Relaxed structures: NbS2

Superlattices of NbS2 and MoS2 were built with (0001) interfaces. Each has n planes of Nb and then n of Mo, and n was varied. Each stands free: its atoms and lattice relaxed, so the two kinds of layer share one in-plane lattice. The two pure crystals are given unstrained, in the same structure.

NbS2 (R-3m), relaxed in r2SCAN+D3(BJ) (VASP):
{"group": "R-3m", "cell": {"a": 3.366, "c": 18.067}, "sites": [["Nb", "3a", 0, 0, 0], ["S", "6c", 0, 0, 0.2489]]}

NbMoS4 (R-3m), 1 + 1 superlattice, unstable to distortion according to a learned potential, relaxed in rev-vdW-DF2 (VASP):
{"group": "R-3m", "cell": {"a": 3.265, "c": 36.282}, "sites": [["Mo", "3a", 0, 0, 0], ["Nb", "3b", 0, 0, 0.5], ["S", "6c", 0, 0, 0.1229], ["S", "6c", 0, 0, 0.3759]]}

NbMoS4 (R-3m), 2 + 2 superlattice, unstable to distortion according to a learned potential, relaxed in r2SCAN+D3(BJ) (VASP):
{"group": "R-3m", "cell": {"a": 3.289, "c": 72.33}, "sites": [["Mo", "6c", 0, 0, 0.1255], ["Nb", "6c", 0, 0, 0.3755], ["S", "6c", 0, 0, 0.0637], ["S", "6c", 0, 0, 0.1869], ["S", "6c", 0, 0, 0.3127], ["S", "6c", 0, 0, 0.4379]]}

NbMoS4 (R-3m), 2 + 2 superlattice, unstable to distortion according to a learned potential, relaxed in rev-vdW-DF2 (VASP):
{"group": "R-3m", "cell": {"a": 3.265, "c": 72.491}, "sites": [["Mo", "6c", 0, 0, 0.1255], ["Nb", "6c", 0, 0, 0.3755], ["S", "6c", 0, 0, 0.0641], ["S", "6c", 0, 0, 0.1865], ["S", "6c", 0, 0, 0.313], ["S", "6c", 0, 0, 0.4375]]}
